Crystal record: NdCoCu4In (Pnma)

The starting structure is that of SmCu5Sn (Pnma), with Sm replaced by Nd, the Cu on one of its sites replaced by Co, and Sn replaced by In.

VASP relaxed the atoms and the lattice in PBE, with PBE PAW potentials (Co, Cu, In_d, Nd_3), a 520 eV cutoff, Gaussian smearing of 0.1 eV and 3×5×3 k-points along the computed cell's own vectors. The spins are collinear and spin–orbit coupling is left out, so no moment has an orbital part. An atom's moment is the part within a sphere round it, so the atoms' moments needn't add up to the cell's. In a test, such moments on V to Ni lay typically 0.2 to 0.4 μB from measured ordered moments. In a test, a search of spin orders like the one below ended with antiparallel spins for three in four known antiferromagnets, and with parallel ones for seven in eight ferromagnets.

Computing times, on virtual CPUs of a shared server
Method | k-points | Work | Runs | Total CPU time
PBE (VASP) | 3×5×3 | 1 cell of 28 atoms, relaxed | 6 | 7.7 h
A total includes any relaxation, mostly from another method's geometry, and further runs for band edges, spin states, other properties or references, whose cells and meshes can differ.

The 4f electrons of Nd are frozen in the core, as in Nd³⁺, so no computed moment includes theirs. By Hund's rules the free ion has 3.27 μB, from spin and orbit together, and a crystal's field can lower that. The PBE formation energy is against the pure elements, each relaxed by the same method, and has no fitted corrections. In a test on known compounds, such values lay typically 0.05 eV per atom from measured enthalpies, and over 0.18 in one case of ten. It doesn't show whether the crystal is stable against other compounds.

The crystal is orthorhombic (Pnma). Its 28-atom cell in fractional coordinates:
a, b, c = 8.407, 4.997, 10.617 Å; α, β, γ = 90°, 90°, 90°
Co 0.0441 0.25 0.1071
Co 0.9559 0.75 0.8929
Co 0.4559 0.75 0.6071
Co 0.5441 0.25 0.3929
Cu 0.3109 0.25 0.2413
Cu 0.6891 0.75 0.7587
Cu 0.1891 0.75 0.7413
Cu 0.8109 0.25 0.2587
Cu 0.066 0.9991 0.3104
Cu 0.934 0.0009 0.6896
Cu 0.434 0.0009 0.8104
Cu 0.934 0.4991 0.6896
Cu 0.566 0.9991 0.1896
Cu 0.066 0.5009 0.3104
Cu 0.566 0.5009 0.1896
Cu 0.434 0.4991 0.8104
Cu 0.421 0.25 0.016
Cu 0.579 0.75 0.984
Cu 0.079 0.75 0.516
Cu 0.921 0.25 0.484
In 0.1372 0.25 0.8691
In 0.8628 0.75 0.1309
In 0.3628 0.75 0.3691
In 0.6372 0.25 0.6309
Nd 0.2613 0.25 0.564
Nd 0.7387 0.75 0.436
Nd 0.2387 0.75 0.064
Nd 0.7613 0.25 0.936

Spin moments in μB, without the 4f electrons of Nd, in the same order of atoms:
PBE: 0.87 0.87 −0.87 −0.87 −0.01 −0.01 0.01 0.01 0.01 0.01 −0.01 0.01 −0.01 0.01 −0.01 −0.01 −0.01 −0.01 0.01 0.01 −0.02 −0.02 0.02 0.02 0.05 0.05 −0.05 −0.05

Property | Method and value
Net spin moment of the 28-atom cell, without the 4f electrons of Nd | PBE gives 0.00 μB
Formation energy | PBE gives −0.142 eV/atom
Volume | PBE gives 15.93 Å³ per atom

In PBE the state given has antiparallel spins that cancel, and no gap or one of under 0.1 eV. Its spins started with sizes of 2.5 μB on Co. The crystal was first relaxed from a start with parallel spins, and two other patterns of signs were then tried at that geometry. The lower lay 6 meV per atom of Co below the first state, so it was relaxed in its turn and is the one given. The first had parallel spins, with a net moment of 2.40 μB for this cell. So small a difference leaves the true order open. The relaxation kept the symmetry of the atoms and their starting spins. Any distortions of under 0.02 Å were then averaged out.